Crystal record: Fe7Ni5 (Pmm2)

This crystal was modelled from Co7Ni5 (Pmm2) by replacing Co by Fe.

Method
We optimised the atoms and lattice with plane-wave PBEsol in our DFT code, keeping the symmetry. We then ran the hybrid HSE06 (our DFT code) on the result. For comparison we relaxed it with the machine-learned potential SevenNet-l3i5.

Computing times, on virtual CPUs of a shared AMD EPYC server
Method | k-points | One run
PBEsol (our DFT code) | 12×4×5 | 2.7 min on 2 CPUs
r2SCAN (VASP) | 12×4×5 | not given
HSE06 (our DFT code) | 11×4×5 | 2.8 min on 16 CPUs
HSE12s (our DFT code) | 11×4×5 | 3.4 min on 16 CPUs
SevenNet-l3i5 | n/a | under 1 s on 1 CPU
One run is the wall time to compute the 12-atom cell from scratch, at fixed geometry with those k-points, plus any analysis of its bands, orbitals and charges, which differs between methods.

HSE06 tends to make a metal's bands too wide and its moments too large, so a GGA is often nearer to measurement. The density of states is a broadened average over interpolated bands, and can be 20% or more from the value at the Fermi level itself. The spins were started parallel, and another order may lie lower.

Structure
The crystal is orthorhombic (Pmm2). Its primitive cell in JSON:
{"lattice_angstrom": [[0.0, 0.0, -2.4492], [0.0, 7.3242, 0.0], [7.274, 0.0, 0.0]], "species": ["Fe", "Fe", "Fe", "Fe", "Fe", "Fe", "Fe", "Ni", "Ni", "Ni", "Ni", "Ni"], "fractional": [[0.0, 0.0, 0.9818], [0.0, 0.0, 0.51], [0.5, 0.5, 0.753], [0.0, 0.3345, 0.4941], [0.0, 0.6655, 0.4941], [0.5, 0.1648, 0.2432], [0.5, 0.8352, 0.2432], [0.5, 0.5, 0.2408], [0.0, 0.3311, 0.9992], [0.0, 0.6689, 0.9992], [0.5, 0.1719, 0.7487], [0.5, 0.8281, 0.7487]]}

Properties
Property | PBEsol | HSE06 | SevenNet-l3i5
Formation energy (eV/atom) | 0.021 | n/a | 0.014
Spin moment per atom (μB) | 1.70 | 2.03 | n/a
Volume per atom (Å³) | 10.87 | n/a | 11.32
Density of states within 0.4 eV of E_F (states/eV per atom) | 1.08 | 0.35 | n/a

It has no band gap in PBEsol, and the states at the Fermi level are mainly Fe d and Ni d. It has none in HSE06 or HSE12s either.

Stability
In PBEsol it is unstable against its elements.